Relaxed structures: Ba2Mn2Bi2O

In Ba2Mn2Bi2O, every Bi atom was replaced by As or Sb. Each began in the structure of Ba2Mn2Bi2O, and the atoms and the lattice relaxed within its symmetry.

Ba2Mn2Sb2O (P63/mmc), held on the lattice of Ba2Mn2Bi2O, spin-polarized, relaxed in PBEsol:
{"group": "P6_3/mmc", "cell": {"a": 4.734, "c": 19.863}, "sites": [["Ba", "2a", 0, 0, 0], ["Ba", "2b", 0, 0, 0.25], ["Mn", "4f", "1/3", "2/3", 0.6505], ["O", "2d", "1/3", "2/3", 0.75], ["Sb", "4f", "1/3", "2/3", 0.115]]}
